Relaxed structures: CdHgTe2

In a sheet of CdHgTe2, one Hg atom in 8 was replaced by Cu, Zn or Ga. All runs used one cell of 32 atoms, in which the atoms and the in-plane lattice relaxed.

A sheet of CdHgTe2, relaxed in r2SCAN:
32
Lattice="12.8506 0 0 0 12.8506 0 0 0 17.2734" pbc="T T F"
Hg 4.84 0.022 6.745
Hg 11.266 0.022 6.745
Hg 4.84 6.447 6.745
Hg 11.266 6.447 6.745
Te 0.28 1.887 6.888
Te 6.705 1.887 6.888
Te 2.975 4.582 6.888
Te 9.401 4.582 6.888
Te 0.28 8.312 6.888
Te 6.705 8.312 6.888
Te 2.975 11.007 6.888
Te 9.401 11.007 6.888
Cd 1.628 0.022 8.637
Cd 8.053 0.022 8.637
Cd 4.84 3.234 8.637
Cd 11.266 3.234 8.637
Cd 1.628 6.447 8.637
Cd 8.053 6.447 8.637
Cd 4.84 9.66 8.637
Cd 11.266 9.66 8.637
Te 3.493 1.369 10.386
Te 9.918 1.369 10.386
Te 6.188 5.099 10.386
Te 12.613 5.099 10.386
Te 3.493 7.795 10.386
Te 9.918 7.795 10.386
Te 6.188 11.525 10.386
Te 12.613 11.525 10.386
Hg 1.628 3.234 10.528
Hg 8.053 3.234 10.528
Hg 1.628 9.66 10.528
Hg 8.053 9.66 10.528

A sheet of CdHgTe2, relaxed in PBEsol:
32
Lattice="12.5609 0 0 0 12.5609 0 0 0 17.2734" pbc="T T F"
Hg 4.731 0.021 6.762
Hg 11.012 0.021 6.762
Hg 4.731 6.302 6.762
Hg 11.012 6.302 6.762
Te 0.314 1.885 6.89
Te 6.595 1.885 6.89
Te 2.868 4.438 6.89
Te 9.148 4.438 6.89
Te 0.314 8.165 6.89
Te 6.595 8.165 6.89
Te 2.868 10.719 6.89
Te 9.148 10.719 6.89
Cd 1.591 0.021 8.637
Cd 7.872 0.021 8.637
Cd 4.731 3.161 8.637
Cd 11.012 3.161 8.637
Cd 1.591 6.302 8.637
Cd 7.872 6.302 8.637
Cd 4.731 9.442 8.637
Cd 11.012 9.442 8.637
Te 3.455 1.298 10.383
Te 9.735 1.298 10.383
Te 6.008 5.025 10.383
Te 12.288 5.025 10.383
Te 3.455 7.578 10.383
Te 9.735 7.578 10.383
Te 6.008 11.305 10.383
Te 12.288 11.305 10.383
Hg 1.591 3.161 10.511
Hg 7.872 3.161 10.511
Hg 1.591 9.442 10.511
Hg 7.872 9.442 10.511

Cu substituting for Hg in a sheet of CdHgTe2, 1 in 8, relaxed in r2SCAN:
32
Lattice="12.6904 0.1196 0 0.1196 12.6904 0 0 0 17.2734" pbc="T T F"
Te 0.329 1.9 6.744
Te 2.946 4.518 6.744
Hg 4.748 0.099 6.801
Hg 11.142 0.143 6.836
Hg 4.823 6.395 6.836
Hg 11.218 6.439 6.801
Te 6.617 1.958 6.938
Te 9.349 4.58 6.938
Te 0.386 8.188 6.938
Te 6.692 8.264 6.947
Te 3.009 10.92 6.938
Te 9.393 10.964 6.947
Cd 1.599 0.09 8.711
Cd 7.928 0.107 8.721
Cd 4.757 3.248 8.711
Cd 11.209 3.29 8.711
Cd 1.676 6.329 8.711
Cd 8.037 6.431 8.721
Cd 4.86 9.609 8.721
Cd 11.225 9.62 8.721
Cu 1.638 3.209 8.916
Te 9.847 1.41 10.432
Te 3.095 1.752 10.431
Te 0.18 4.667 10.431
Te 6.119 5.128 10.432
Te 3.556 7.69 10.432
Te 12.529 11.538 10.432
Te 9.927 7.73 10.466
Te 6.158 11.499 10.466
Hg 7.983 3.269 10.578
Hg 1.697 9.554 10.578
Hg 8.043 9.614 10.641

Cu substituting for Hg in a sheet of CdHgTe2, 1 in 8, relaxed in PBEsol:
32
Lattice="12.3811 0.148 0 0.148 12.3811 0 0 0 17.2734" pbc="T T F"
Te 0.358 1.888 6.721
Te 2.853 4.382 6.721
Hg 4.631 0.11 6.809
Hg 10.961 6.308 6.809
Hg 10.864 0.16 6.894
Te 6.498 1.968 6.933
Te 9.094 4.45 6.933
Hg 4.729 6.258 6.894
Te 0.438 8.028 6.933
Te 2.921 10.623 6.933
Te 6.599 8.128 6.971
Te 9.141 10.671 6.971
Cd 1.557 0.099 8.7
Cd 7.716 0.123 8.736
Cd 4.641 3.184 8.7
Cd 10.951 3.234 8.7
Cd 1.654 6.171 8.7
Cd 7.876 6.295 8.736
Cd 4.765 9.405 8.736
Cd 10.975 9.394 8.736
Cu 1.606 3.135 8.855
Te 9.657 1.356 10.422
Te 3.049 1.691 10.44
Te 0.162 4.579 10.44
Te 5.935 5.062 10.422
Te 3.533 7.464 10.422
Te 12.208 11.335 10.422
Te 9.772 7.498 10.477
Te 5.969 11.301 10.477
Hg 7.796 3.209 10.551
Hg 1.68 9.326 10.551
Hg 7.87 9.4 10.633

Zn substituting for Hg in a sheet of CdHgTe2, 1 in 8, relaxed in r2SCAN:
32
Lattice="12.8366 0.0347 0 0.0347 12.8366 0 0 0 17.2734" pbc="T T F"
Hg 11.236 0.035 6.725
Hg 4.87 6.47 6.725
Hg 4.83 0.04 6.77
Te 0.266 1.866 6.828
Te 3.004 4.604 6.828
Hg 11.276 6.465 6.77
Te 6.696 1.902 6.912
Te 9.41 4.603 6.912
Te 0.302 8.297 6.912
Te 6.732 8.333 6.906
Te 3.002 11.01 6.912
Te 9.408 11.009 6.906
Cd 1.591 0.042 8.628
Cd 11.278 3.226 8.628
Cd 4.828 3.279 8.628
Cd 1.679 6.429 8.628
Cd 8.038 0.036 8.664
Cd 8.068 6.469 8.664
Cd 4.868 9.668 8.664
Cd 11.272 9.674 8.664
Zn 1.635 3.235 10.342
Te 9.918 1.387 10.392
Te 3.375 1.496 10.37
Te 12.732 5.01 10.37
Te 6.188 5.119 10.392
Te 3.518 7.789 10.392
Te 9.935 7.806 10.415
Te 6.206 11.536 10.415
Te 12.623 11.553 10.392
Hg 8.053 3.253 10.528
Hg 1.652 9.654 10.528
Hg 8.07 9.671 10.565

Zn substituting for Hg in a sheet of CdHgTe2, 1 in 8, relaxed in PBEsol:
32
Lattice="12.5437 0.026 0 0.026 12.5437 0 0 0 17.2734" pbc="T T F"
Hg 10.985 0.033 6.749
Hg 4.749 6.314 6.749
Hg 4.721 0.035 6.782
Te 0.306 1.871 6.84
Te 2.884 4.449 6.84
Hg 11.014 6.312 6.782
Te 6.585 1.897 6.911
Te 9.15 4.45 6.911
Te 0.332 8.15 6.911
Te 6.611 8.176 6.907
Te 2.885 10.715 6.911
Te 9.15 10.715 6.907
Cd 1.56 0.038 8.631
Cd 4.718 3.196 8.631
Cd 11.017 3.151 8.631
Cd 1.631 6.283 8.631
Cd 7.854 0.031 8.662
Cd 7.88 6.316 8.662
Cd 4.751 9.445 8.662
Cd 11.01 9.445 8.662
Zn 1.595 3.16 10.284
Te 9.731 1.309 10.392
Te 3.338 1.418 10.378
Te 12.397 4.929 10.378
Te 6.004 5.037 10.392
Te 3.472 7.569 10.392
Te 9.743 7.583 10.412
Te 6.018 11.308 10.412
Te 12.288 11.322 10.392
Hg 7.867 3.173 10.512
Hg 1.608 9.432 10.512
Hg 7.88 9.445 10.547

Ga substituting for Hg in a sheet of CdHgTe2, 1 in 8, relaxed in r2SCAN:
32
Lattice="12.8375 0.0332 0 0.0332 12.8375 0 0 0 17.2734" pbc="T T F"
Hg 11.222 6.519 6.762
Hg 4.918 12.823 6.762
Te 6.768 1.838 6.877
Te 9.338 4.666 6.877
Hg 4.933 6.533 6.928
Te 0.237 8.369 6.877
Te 3.065 10.939 6.877
Hg 11.207 12.808 6.928
Te 0.314 1.914 6.971
Te 2.955 4.556 6.971
Te 6.886 8.487 7.01
Te 9.253 10.854 7.01
Cd 4.999 3.203 8.635
Cd 11.107 3.301 8.635
Cd 1.602 6.6 8.635
Cd 1.7 12.708 8.635
Cd 8.103 6.528 8.729
Cd 11.213 9.637 8.729
Cd 4.927 9.704 8.729
Cd 8.036 12.814 8.729
Ga 1.634 3.235 9.025
Te 3.25 1.619 10.277
Te 0.019 4.851 10.277
Te 9.908 1.378 10.4
Te 6.198 5.125 10.4
Te 3.525 7.799 10.4
Te 12.615 11.542 10.4
Te 9.951 7.79 10.54
Te 6.189 11.551 10.54
Hg 8.053 3.252 10.573
Hg 1.651 9.654 10.573
Hg 8.07 9.671 10.664

Ga substituting for Hg in a sheet of CdHgTe2, 1 in 8, relaxed in PBEsol:
32
Lattice="12.562 0.0685 0 0.0685 12.562 0 0 0 17.2734" pbc="T T F"
Hg 10.997 6.412 6.775
Hg 4.85 12.559 6.775
Te 6.661 1.854 6.869
Te 9.118 4.555 6.869
Te 0.292 8.223 6.869
Te 2.993 10.68 6.869
Te 0.348 1.91 6.992
Te 2.869 4.431 6.992
Hg 4.837 6.399 6.974
Te 6.786 8.348 7.001
Te 9.062 10.624 7.001
Hg 11.01 12.572 6.974
Cd 4.901 3.146 8.638
Cd 10.878 3.264 8.638
Cd 1.584 6.463 8.638
Cd 1.702 12.44 8.638
Cd 7.949 6.404 8.718
Cd 4.842 9.511 8.718
Cd 11.005 9.46 8.718
Cd 7.898 12.567 8.718
Ga 1.608 3.17 9.113
Te 3.251 1.528 10.304
Te 12.528 4.882 10.304
Te 9.742 1.332 10.386
Te 6.037 5.077 10.386
Te 3.515 7.599 10.386
Te 12.333 11.373 10.386
Hg 7.889 3.205 10.547
Te 9.805 7.605 10.508
Hg 1.643 9.451 10.547
Te 6.043 11.367 10.508
Hg 7.924 9.486 10.613
